Relaxed structures: Ca4La2AlInO2

In Ca4La2AlInO2, every Ca atom was replaced by Mg, Sr or Ba. Each began in the structure of Ca4La2AlInO2, and the atoms and the lattice relaxed within its symmetry.

Ca4La2AlInO2 (I4/mmm), relaxed in HISS (our DFT code):
{"group": "I4/mmm", "cell": {"a": 6.859, "c": 10.195}, "sites": [["Al", "2b", 0, 0, 0.5], ["Ca", "8f", 0.25, 0.25, 0.25], ["In", "2a", 0, 0, 0], ["La", "4c", 0, 0.5, 0], ["O", "4d", 0, 0.5, 0.25]]}

Ca4La2AlInO2 (I4/mmm), relaxed in vdW-DF-C09 (SIESTA):
{"group": "I4/mmm", "cell": {"a": 6.801, "c": 10.067}, "sites": [["Al", "2b", 0, 0, 0.5], ["Ca", "8f", 0.25, 0.25, 0.25], ["In", "2a", 0, 0, 0], ["La", "4c", 0, 0.5, 0], ["O", "4d", 0, 0.5, 0.25]]}

Mg4La2AlInO2 (I4/mmm), unstable to distortion according to a learned potential, relaxed in PBEsol (our DFT code):
{"group": "I4/mmm", "cell": {"a": 6.474, "c": 9.626}, "sites": [["Al", "2b", 0, 0, 0.5], ["In", "2a", 0, 0, 0], ["La", "4c", 0, 0.5, 0], ["Mg", "8f", 0.25, 0.25, 0.25], ["O", "4d", 0, 0.5, 0.25]]}

Mg4La2AlInO2 (I4/mmm), unstable to distortion according to a learned potential, relaxed in HSE06 (our DFT code):
{"group": "I4/mmm", "cell": {"a": 6.497, "c": 9.706}, "sites": [["Al", "2b", 0, 0, 0.5], ["In", "2a", 0, 0, 0], ["La", "4c", 0, 0.5, 0], ["Mg", "8f", 0.25, 0.25, 0.25], ["O", "4d", 0, 0.5, 0.25]]}

Mg4La2AlInO2 (I4/mmm), unstable to distortion according to a learned potential, relaxed in HISS (our DFT code):
{"group": "I4/mmm", "cell": {"a": 6.481, "c": 9.722}, "sites": [["Al", "2b", 0, 0, 0.5], ["In", "2a", 0, 0, 0], ["La", "4c", 0, 0.5, 0], ["Mg", "8f", 0.25, 0.25, 0.25], ["O", "4d", 0, 0.5, 0.25]]}

Mg4La2AlInO2 (I4/mmm), unstable to distortion according to a learned potential, relaxed in vdW-DF-C09 (SIESTA):
{"group": "I4/mmm", "cell": {"a": 6.485, "c": 9.704}, "sites": [["Al", "2b", 0, 0, 0.5], ["In", "2a", 0, 0, 0], ["La", "4c", 0, 0.5, 0], ["Mg", "8f", 0.25, 0.25, 0.25], ["O", "4d", 0, 0.5, 0.25]]}

Sr4La2AlInO2 (I4/mmm), unstable to distortion according to a learned potential, relaxed in PBEsol (our DFT code):
{"group": "I4/mmm", "cell": {"a": 7.164, "c": 10.152}, "sites": [["Al", "2b", 0, 0, 0.5], ["In", "2a", 0, 0, 0], ["La", "4c", 0, 0.5, 0], ["O", "4d", 0, 0.5, 0.25], ["Sr", "8f", 0.25, 0.25, 0.25]]}

Sr4La2AlInO2 (I4/mmm), unstable to distortion according to a learned potential, relaxed in HSE06 (our DFT code):
{"group": "I4/mmm", "cell": {"a": 7.229, "c": 10.348}, "sites": [["Al", "2b", 0, 0, 0.5], ["In", "2a", 0, 0, 0], ["La", "4c", 0, 0.5, 0], ["O", "4d", 0, 0.5, 0.25], ["Sr", "8f", 0.25, 0.25, 0.25]]}

Sr4La2AlInO2 (I4/mmm), unstable to distortion according to a learned potential, relaxed in HISS (our DFT code):
{"group": "I4/mmm", "cell": {"a": 7.206, "c": 10.372}, "sites": [["Al", "2b", 0, 0, 0.5], ["In", "2a", 0, 0, 0], ["La", "4c", 0, 0.5, 0], ["O", "4d", 0, 0.5, 0.25], ["Sr", "8f", 0.25, 0.25, 0.25]]}

Sr4La2AlInO2 (I4/mmm), unstable to distortion according to a learned potential, relaxed in vdW-DF-C09 (SIESTA):
{"group": "I4/mmm", "cell": {"a": 7.166, "c": 10.19}, "sites": [["Al", "2b", 0, 0, 0.5], ["In", "2a", 0, 0, 0], ["La", "4c", 0, 0.5, 0], ["O", "4d", 0, 0.5, 0.25], ["Sr", "8f", 0.25, 0.25, 0.25]]}

Ba4La2AlInO2 (I4/mmm), unstable to distortion according to a learned potential, relaxed in PBEsol (our DFT code):
{"group": "I4/mmm", "cell": {"a": 7.625, "c": 9.926}, "sites": [["Al", "2a", 0, 0, 0], ["Ba", "8f", 0.25, 0.25, 0.25], ["In", "2b", 0, 0, 0.5], ["La", "4c", 0, 0.5, 0], ["O", "4d", 0, 0.5, 0.25]]}

Ba4La2AlInO2 (I4/mmm), unstable to distortion according to a learned potential, relaxed in HSE06 (our DFT code):
{"group": "I4/mmm", "cell": {"a": 7.682, "c": 10.273}, "sites": [["Al", "2a", 0, 0, 0], ["Ba", "8f", 0.25, 0.25, 0.25], ["In", "2b", 0, 0, 0.5], ["La", "4c", 0, 0.5, 0], ["O", "4d", 0, 0.5, 0.25]]}

Ba4La2AlInO2 (I4/mmm), unstable to distortion according to a learned potential, relaxed in HISS (our DFT code):
{"group": "I4/mmm", "cell": {"a": 7.654, "c": 10.337}, "sites": [["Al", "2a", 0, 0, 0], ["Ba", "8f", 0.25, 0.25, 0.25], ["In", "2b", 0, 0, 0.5], ["La", "4c", 0, 0.5, 0], ["O", "4d", 0, 0.5, 0.25]]}

Ba4La2AlInO2 (I4/mmm), unstable to distortion according to a learned potential, relaxed in vdW-DF-C09 (SIESTA):
{"group": "I4/mmm", "cell": {"a": 7.661, "c": 9.957}, "sites": [["Al", "2a", 0, 0, 0], ["Ba", "8f", 0.25, 0.25, 0.25], ["In", "2b", 0, 0, 0.5], ["La", "4c", 0, 0.5, 0], ["O", "4d", 0, 0.5, 0.25]]}

Sr4La2AlInO2 (I4/mmm), held on the lattice of Ca4La2AlInO2, relaxed in r2SCAN (our DFT code):
{"group": "I4/mmm", "cell": {"a": 6.868, "c": 10.152}, "sites": [["Al", "2b", 0, 0, 0.5], ["In", "2a", 0, 0, 0], ["La", "4c", 0, 0.5, 0], ["O", "4d", 0, 0.5, 0.25], ["Sr", "8f", 0.25, 0.25, 0.25]]}

Sr4La2AlInO2 (I4/mmm), held on the lattice of Ca4La2AlInO2, relaxed in PBEsol (our DFT code):
{"group": "I4/mmm", "cell": {"a": 6.805, "c": 10.019}, "sites": [["Al", "2b", 0, 0, 0.5], ["In", "2a", 0, 0, 0], ["La", "4c", 0, 0.5, 0], ["O", "4d", 0, 0.5, 0.25], ["Sr", "8f", 0.25, 0.25, 0.25]]}

Sr4La2AlInO2 (I4/mmm), held on the lattice of Ca4La2AlInO2, relaxed in HSE06 (our DFT code):
{"group": "I4/mmm", "cell": {"a": 6.872, "c": 10.17}, "sites": [["Al", "2b", 0, 0, 0.5], ["In", "2a", 0, 0, 0], ["La", "4c", 0, 0.5, 0], ["O", "4d", 0, 0.5, 0.25], ["Sr", "8f", 0.25, 0.25, 0.25]]}

Sr4La2AlInO2 (I4/mmm), held on the lattice of Ca4La2AlInO2, relaxed in HISS (our DFT code):
{"group": "I4/mmm", "cell": {"a": 6.859, "c": 10.195}, "sites": [["Al", "2b", 0, 0, 0.5], ["In", "2a", 0, 0, 0], ["La", "4c", 0, 0.5, 0], ["O", "4d", 0, 0.5, 0.25], ["Sr", "8f", 0.25, 0.25, 0.25]]}

Sr4La2AlInO2 (I4/mmm), held on the lattice of Ca4La2AlInO2, relaxed in vdW-DF-C09 (SIESTA):
{"group": "I4/mmm", "cell": {"a": 6.801, "c": 10.067}, "sites": [["Al", "2b", 0, 0, 0.5], ["In", "2a", 0, 0, 0], ["La", "4c", 0, 0.5, 0], ["O", "4d", 0, 0.5, 0.25], ["Sr", "8f", 0.25, 0.25, 0.25]]}
